Relaxed structures: Ni3Al4

In Ni3Al4, every Ni atom was replaced by Ti, Co, Ir or Pt. Each began in the structure of Ni3Al4, and the atoms and the lattice relaxed within its symmetry.

Ir3Al4 (C2/m), relaxed in PBEsol (VASP):
{"group": "C2/m", "cell": {"a": 11.895, "b": 4.054, "c": 5.034, "beta": 104.89}, "sites": [["Al", "4i", 0.0815, 0.5, 0.2764], ["Al", "4i", 0.1755, 0, 0.8057], ["Ir", "2a", 0, 0, 0], ["Ir", "4i", 0.2173, 0, 0.3212]]}

Pt3Al4 (C2/m), relaxed in PBEsol (VASP) (doubtful):
{"group": "C2/m", "cell": {"a": 11.555, "b": 3.834, "c": 5.768, "beta": 110.21}, "sites": [["Al", "4i", 0.0738, 0.5, 0.2971], ["Al", "4i", 0.168, 0, 0.8288], ["Pt", "2a", 0, 0, 0], ["Pt", "4i", 0.2429, 0, 0.3151]]}

Ir3Al4 (C2/m), held on the lattice of Ni3Al4, relaxed in PBEsol (VASP):
{"group": "C2/m", "cell": {"a": 11.244, "b": 3.843, "c": 4.77, "beta": 107.92}, "sites": [["Al", "4i", 0.1141, 0, 0.6271], ["Al", "4i", 0.1167, 0.5, 0.2382], ["Ir", "2a", 0, 0, 0], ["Ir", "4i", 0.2467, 0.5, 0.7811]]}
